Monoclinic Na2PtCrF7 from first principles

The starting structure is that of Na2NiVF7 (Imma), with V replaced by Cr, and Ni replaced by Pt.

Method
VASP relaxed the atoms and the lattice in PBE+U, with PBE PAW potentials (F, Na_pv, Cr_pv, Pt), a 520 eV cutoff, Gaussian smearing of 0.05 eV, U = 3.7 eV on Cr d and 4×4×4 k-points along the computed cell's own vectors. r2SCAN was run once at that geometry, with no U, from the same starting spins. Its potential for Cr has the 3p shell in the core. The spins are collinear and spin–orbit coupling is left out, so no moment has an orbital part. An atom's moment is the part within a sphere round it, so the atoms' moments needn't add up to the cell's. In a test, such moments on V to Ni lay typically 0.2 to 0.4 μB from measured ordered moments. In a test, a search of spin orders like the one below ended with antiparallel spins for three in four known antiferromagnets, and with parallel ones for seven in eight ferromagnets.

Computing times, on virtual CPUs of a shared Intel Xeon server
Method | k-points | Work | Runs | Total CPU time
PBE+U (VASP) | 4×4×4 | 1 cell of 22 atoms, relaxed | 14 | 15 h
r2SCAN (VASP) | 4×4×4 | 1 cell of 22 atoms, fixed geometry | 1 | 5.9 h
A total includes any relaxation, mostly from another method's geometry, and further runs for band edges, spin states, other properties or references, whose cells and meshes can differ.

The relaxed crystal lies within 0.1 Å of the higher symmetry Imma. In a test of crystals so near a higher symmetry, about one in twenty had stopped over 1 meV per atom short of its minimum. The PBE+U formation energy is against the pure elements, each relaxed by the same method but with no U on Cr. It includes the fitted corrections of Wang et al. (2021) that the Materials Project uses: −0.462 eV for each F and −1.999 eV for each Cr. In a test on known compounds, such values lay typically 0.05 eV per atom from measured enthalpies, and over 0.18 in one case of ten. It doesn't show whether the crystal is stable against other compounds.

Structure
The crystal is monoclinic (Cc). Its 22-atom cell in POSCAR format:
Na2PtCrF7
1.0
-3.7206 5.3475 3.9086
3.7206 -5.3475 3.9086
3.7215 5.3482 -3.9086
F Na Cr Pt
14 4 2 2
Direct
0.3467 0.097 0.2499
0.6512 0.9015 0.7499
0.1549 0.7303 0.4267
0.8423 0.2681 0.5725
0.1947 0.2701 0.9267
0.8027 0.7284 0.0725
0.8417 0.2635 0.185
0.1553 0.3411 0.4179
0.4198 0.3416 0.685
0.5751 0.2609 0.9179
0.1556 0.7349 0.8141
0.8418 0.6569 0.5811
0.5775 0.6569 0.3141
0.4225 0.7376 0.0811
0.9964 0.4965 0.9979
0.9997 0.9998 0.4979
0.9974 0.9983 0.9981
0.4981 0.9989 0.4981
0.4986 0.4991 0.9995
0.9987 0.4992 0.4995
0.4986 0.9992 0.9995
0.4987 0.4992 0.4995

Spin moments in μB, in the same order of atoms:
PBE+U: 0.15 0.15 0.00 0.00 0.00 0.00 0.06 0.06 0.06 0.06 0.06 0.06 0.06 0.06 0.00 0.00 0.00 0.00 2.98 2.98 1.48 1.48
r2SCAN: 0.01 0.01 0.01 0.01 0.01 0.01 −0.05 −0.03 −0.03 −0.05 −0.05 −0.03 −0.03 −0.05 0.00 0.00 0.00 0.00 2.85 2.85 −1.53 −0.03

Results
Net spin moment of the 22-atom cell: PBE+U gives 10.00 μB, r2SCAN gives 4.02 μB
Formation energy: PBE+U gives −2.460 eV/atom
Volume: PBE+U gives 14.14 Å³ per atom

In PBE+U the state given has parallel spins, and a gap at the computed k-points. Its spins started with sizes of 4 μB on Cr. The crystal was first relaxed from a start with parallel spins, and one other pattern of signs was then tried at that geometry. The first state was taken further. The other had antiparallel spins that cancel, and lay 144 meV per atom of Cr above it. An order that wasn't tried may lie lower. While the symmetry was kept, the lowest of these states had partly filled d levels and no gap. So it was relaxed again with no symmetry, which lets the d orbitals fill otherwise. That lowered it by 30 meV per atom, and gave the structure and values here. The orders weren't compared again. Any distortions of under 0.02 Å were then averaged out. The crystal started in the space group Imma and ended in Cc. That change may belong to this one state at 0 K, and need not be seen in a sample. r2SCAN reached another spin state than PBE+U did.